Relaxed structures: IrSn4

Biaxial strain was applied to IrSn4 in the (001) plane. Positive strain is tensile. The atoms and the rest of the lattice relaxed, so that the only stress is the imposed one.

IrSn4 (Ccce), -1.5% biaxial strain in the (001) plane, relaxed in r2SCAN (VASP):
{"group": "Ccce", "origin": 2, "cell": {"a": 6.249, "b": 11.489, "c": 6.385}, "sites": [["Ir", "4b", 0, 0.25, 0.75], ["Sn", "16i", 0.1748, 0.1225, 0.0752]]}

IrSn4 (Ccce), -1.5% biaxial strain in the (001) plane, relaxed in PBEsol (VASP):
{"group": "Ccce", "origin": 2, "cell": {"a": 6.269, "b": 11.136, "c": 6.395}, "sites": [["Ir", "4b", 0, 0.25, 0.75], ["Sn", "16i", 0.1683, 0.1241, 0.0796]]}

IrSn4 (Ccce), -0.75% biaxial strain in the (001) plane, relaxed in r2SCAN (VASP):
{"group": "Ccce", "origin": 2, "cell": {"a": 6.296, "b": 11.577, "c": 6.32}, "sites": [["Ir", "4b", 0, 0.25, 0.75], ["Sn", "16i", 0.1768, 0.1221, 0.0743]]}

IrSn4 (Ccce), -0.75% biaxial strain in the (001) plane, relaxed in PBEsol (VASP):
{"group": "Ccce", "origin": 2, "cell": {"a": 6.317, "b": 11.221, "c": 6.361}, "sites": [["Ir", "4b", 0, 0.25, 0.75], ["Sn", "16i", 0.1695, 0.1243, 0.0796]]}

IrSn4 (Ccce), +0.75% biaxial strain in the (001) plane, relaxed in r2SCAN (VASP):
{"group": "Ccce", "origin": 2, "cell": {"a": 6.391, "b": 11.752, "c": 6.25}, "sites": [["Ir", "4b", 0, 0.25, 0.75], ["Sn", "16i", 0.1789, 0.1222, 0.0737]]}

IrSn4 (Ccce), +0.75% biaxial strain in the (001) plane, relaxed in PBEsol (VASP):
{"group": "Ccce", "origin": 2, "cell": {"a": 6.412, "b": 11.39, "c": 6.253}, "sites": [["Ir", "4b", 0, 0.25, 0.75], ["Sn", "16i", 0.1726, 0.1236, 0.0787]]}

IrSn4 (Ccce), +1.5% biaxial strain in the (001) plane, relaxed in r2SCAN (VASP):
{"group": "Ccce", "origin": 2, "cell": {"a": 6.439, "b": 11.839, "c": 6.216}, "sites": [["Ir", "4b", 0, 0.25, 0.75], ["Sn", "16i", 0.1797, 0.1222, 0.0733]]}

IrSn4 (Ccce), +1.5% biaxial strain in the (001) plane, relaxed in PBEsol (VASP):
{"group": "Ccce", "origin": 2, "cell": {"a": 6.46, "b": 11.475, "c": 6.206}, "sites": [["Ir", "4b", 0, 0.25, 0.75], ["Sn", "16i", 0.1739, 0.1233, 0.0781]]}

IrSn4 (Ccce), +1.5% biaxial strain in the (001) plane, other dimensions held, relaxed in r2SCAN (VASP):
{"group": "Ccce", "origin": 2, "cell": {"a": 6.439, "b": 11.839, "c": 6.281}, "sites": [["Ir", "4b", 0, 0.25, 0.75], ["Sn", "16i", 0.1801, 0.1228, 0.0728]]}

IrSn4 (Ccce), +1.5% biaxial strain in the (001) plane, other dimensions held, relaxed in PBEsol (VASP):
{"group": "Ccce", "origin": 2, "cell": {"a": 6.46, "b": 11.475, "c": 6.325}, "sites": [["Ir", "4b", 0, 0.25, 0.75], ["Sn", "16i", 0.173, 0.1248, 0.0786]]}
